Relaxed structures: ZrTaNbN3

The Zr and Nb atoms of ZrTaNbN3 were arranged in different patterns on the sites that they share. All patterns used one cell of 12 atoms with 4 of these sites, and the atoms and the lattice relaxed.

ZrTaNbN3 (C2), relaxed in PBE (VASP):
{"group": "C2", "cell": {"a": 5.463, "b": 9.561, "c": 3.152, "beta": 125.15}, "sites": [["N", "2a", 0, 0.0068, 0], ["N", "2a", 0, 0.3292, 0], ["N", "2a", 0, 0.6651, 0], ["Nb", "2b", 0, 0.8305, 0.5], ["Ta", "2b", 0, 0.173, 0.5], ["Zr", "2b", 0, 0.4954, 0.5]]}
